Relaxed structures: Sr2CoGe2O7

In Sr2CoGe2O7, one Co atom in 4 was replaced by Cu, Ga or Sb. All runs used one cell of 48 atoms, in which the atoms and the lattice relaxed.

Sr2CoGe2O7 (P-421m), spin-polarized, relaxed in PBEsol:
{"group": "P-42_1m", "cell": {"a": 8.129, "c": 5.31}, "sites": [["Co", "2a", 0, 0, 0], ["Ge", "4e", 0.1436, 0.3564, 0.9546], ["O", "2c", 0, 0.5, 0.8163], ["O", "4e", 0.1379, 0.3621, 0.2804], ["O", "8f", 0.0825, 0.1766, 0.7918], ["Sr", "4e", 0.1651, 0.6651, 0.4925]]}

Sr2CoGe2O7 (P-421m), spin-polarized, relaxed in r2SCAN:
{"group": "P-42_1m", "cell": {"a": 8.168, "c": 5.328}, "sites": [["Co", "2a", 0, 0, 0], ["Ge", "4e", 0.1428, 0.3572, 0.952], ["O", "2c", 0, 0.5, 0.8191], ["O", "4e", 0.1383, 0.3617, 0.2752], ["O", "8f", 0.0818, 0.179, 0.7924], ["Sr", "4e", 0.1652, 0.6652, 0.4932]]}

Cu substituting for Co in Sr2CoGe2O7 (P-421m), 1 in 4, spin-polarized, relaxed in PBEsol:
{"group": "I-4", "cell": {"a": 11.513, "c": 10.614}, "sites": [["Co", "2b", 0, 0, 0.5], ["Co", "4f", 0, 0.5, 0.007], ["Cu", "2a", 0, 0, 0], ["Ge", "8g", 0.101, 0.2507, 0.4791], ["Ge", "8g", 0.1138, 0.2517, 0.9805], ["O", "8g", 0.023, 0.1378, 0.4046], ["O", "8g", 0.044, 0.3706, 0.9057], ["O", "8g", 0.0547, 0.3739, 0.3914], ["O", "8g", 0.0652, 0.1304, 0.8957], ["O", "8g", 0.108, 0.2591, 0.6416], ["O", "8g", 0.1181, 0.249, 0.1436], ["O", "8g", 0.2298, 0.7569, 0.5889], ["Sr", "8g", 0.0807, 0.7499, 0.7628], ["Sr", "8g", 0.0892, 0.7489, 0.2468]]}

Cu substituting for Co in Sr2CoGe2O7 (P-421m), 1 in 4, spin-polarized, relaxed in r2SCAN:
{"group": "I-4", "cell": {"a": 11.581, "c": 10.619}, "sites": [["Co", "2b", 0, 0, 0.5], ["Co", "4f", 0, 0.5, 0.004], ["Cu", "2a", 0, 0, 0], ["Ge", "8g", 0.1034, 0.25, 0.4769], ["Ge", "8g", 0.1125, 0.2529, 0.9798], ["O", "8g", 0.0333, 0.1356, 0.4006], ["O", "8g", 0.0466, 0.3692, 0.9018], ["O", "8g", 0.0541, 0.3718, 0.3934], ["O", "8g", 0.0604, 0.1305, 0.9025], ["O", "8g", 0.1085, 0.2549, 0.639], ["O", "8g", 0.1167, 0.2513, 0.1419], ["O", "8g", 0.2361, 0.7543, 0.5882], ["Sr", "8g", 0.0823, 0.7499, 0.7594], ["Sr", "8g", 0.0871, 0.748, 0.2486]]}

Ga substituting for Co in Sr2CoGe2O7 (P-421m), 1 in 4, spin-polarized, relaxed in PBEsol:
{"group": "I-4", "cell": {"a": 11.485, "c": 10.668}, "sites": [["Co", "2b", 0, 0, 0.5], ["Co", "4f", 0, 0.5, 0.5059], ["Ga", "2a", 0, 0, 0], ["Ge", "8g", 0.1044, 0.2495, 0.9791], ["Ge", "8g", 0.1089, 0.2498, 0.4795], ["O", "8g", 0.038, 0.127, 0.9009], ["O", "8g", 0.0421, 0.3686, 0.4017], ["O", "8g", 0.048, 0.3679, 0.8923], ["O", "8g", 0.0572, 0.1267, 0.3955], ["O", "8g", 0.1098, 0.2496, 0.1414], ["O", "8g", 0.1147, 0.2465, 0.6422], ["O", "8g", 0.2392, 0.7528, 0.0908], ["Sr", "8g", 0.083, 0.7487, 0.2589], ["Sr", "8g", 0.0878, 0.7486, 0.7493]]}

Ga substituting for Co in Sr2CoGe2O7 (P-421m), 1 in 4, spin-polarized, relaxed in r2SCAN:
{"group": "I-4", "cell": {"a": 11.53, "c": 10.708}, "sites": [["Co", "2b", 0, 0, 0.5], ["Co", "4f", 0, 0.5, 0.505], ["Ga", "2a", 0, 0, 0], ["Ge", "8g", 0.1046, 0.2493, 0.9783], ["Ge", "8g", 0.1099, 0.2502, 0.4784], ["O", "8g", 0.0393, 0.1268, 0.9028], ["O", "8g", 0.0458, 0.3688, 0.4009], ["O", "8g", 0.0484, 0.3669, 0.8932], ["O", "8g", 0.0572, 0.1284, 0.3963], ["O", "8g", 0.1097, 0.2504, 0.1392], ["O", "8g", 0.1143, 0.2472, 0.6398], ["O", "8g", 0.2404, 0.7534, 0.0893], ["Sr", "8g", 0.083, 0.7476, 0.2581], ["Sr", "8g", 0.0875, 0.7489, 0.7494]]}

Sb substituting for Co in Sr2CoGe2O7 (P-421m), 1 in 4, spin-polarized, relaxed in PBEsol:
48
Lattice="8.0174 0.0531 5.2942 0.052 8.3358 5.296 -0.0534 -8.3349 5.2947" pbc="T T T"
Sb 0.001 0.006 0.682
Sr 1.373 -2.694 2.876
O 1.024 2.935 3.704
O 3.479 -2.524 4.266
O 1.514 -0.514 4.277
O 4.186 0.047 4.4
Ge 2.946 -1.08 5.152
Ge 5.205 1.304 5.173
Ge 1.166 -5.121 5.382
Ge 1.174 2.992 5.443
O 1.418 -6.775 5.928
O 6.554 -1.5 5.937
O 0.448 4.573 6.046
O 2.816 3.019 6.061
O 2.31 -4.136 6.271
O 0.389 1.698 6.373
O 2.922 -0.973 6.883
O 5.177 1.202 6.897
O 2.895 7.194 6.899
Sr 2.724 1.49 7.927
Sr 5.343 6.909 7.926
Sr 2.781 -6.896 8.022
Sr 1.202 -2.799 7.99
Sr 5.184 -1.368 8.024
Sr 6.638 2.763 8.17
O 1.205 3.275 8.937
O 6.866 5.13 8.937
O 6.986 -2.873 9
O 4.743 -5.663 9.445
O 3.224 -2.608 9.446
O 6.5 0.581 9.572
O 4.531 2.589 9.56
O 3.83 0.017 9.697
O 6.844 -7.368 9.881
O 1.117 -0.906 9.884
Co 3.979 -4.136 10.386
Ge 5.067 1.147 10.447
Ge 2.81 -1.24 10.469
Co 4.036 4.202 10.531
Ge 6.84 -2.934 10.74
Co 8.015 0.058 10.698
Ge 6.856 5.185 10.678
O 7.575 -4.511 11.341
O 5.202 -2.971 11.366
O 5.715 4.191 11.558
O 7.624 -1.636 11.665
O 5.092 1.038 12.178
Sr 6.815 2.863 13.286

Sb substituting for Co in Sr2CoGe2O7 (P-421m), 1 in 4, spin-polarized, relaxed in r2SCAN:
48
Lattice="8.1795 0.1038 5.3201 0.1077 8.1837 5.3204 -0.1074 -8.1831 5.3194" pbc="T T T"
Sb 0 0.005 0.828
Sr 1.467 -2.654 2.752
O 1.132 2.97 3.798
O 3.534 -2.478 4.265
O 1.559 -0.503 4.259
O 4.236 0.111 4.37
Ge 3.015 -1.013 5.1
Ge 5.37 1.289 5.123
Co 4.037 -4.035 5.322
Co 0 0.005 5.346
Ge 1.266 -5.113 5.456
Ge 1.174 3.031 5.522
O 1.515 -6.776 5.908
O 6.557 -1.294 5.907
O 0.228 4.438 6.179
O 2.695 3.383 6.316
O 2.473 -4.3 6.446
O 5.6 -3.77 6.447
O 0.52 1.633 6.384
O 2.949 -0.989 6.823
O 5.085 1.336 6.819
O 3.202 6.958 6.817
Sr 2.774 1.471 7.929
Sr 5.514 6.826 7.929
Sr 2.861 -6.61 7.998
Sr 1.192 -2.747 8.025
Sr 5.211 -1.458 7.998
Sr 6.713 2.768 8.072
O 7.049 -2.856 9.117
O 1.32 3.241 9.063
O 6.967 5.056 9.063
O 4.781 -5.481 9.49
O 3.293 -2.589 9.489
O 6.622 0.616 9.579
O 4.646 2.592 9.585
O 3.945 0.002 9.69
O 6.903 -7.215 9.834
O 1.17 -0.855 9.833
Ge 2.81 -1.177 10.442
Ge 5.165 1.126 10.42
Co 4.036 -4.034 10.586
Ge 7.007 -2.917 10.842
Ge 6.914 5.227 10.776
O 7.953 -4.323 11.499
O 5.486 -3.27 11.635
O 7.659 -1.519 11.704
O 5.23 1.102 12.143
Sr 6.99 2.862 13.346
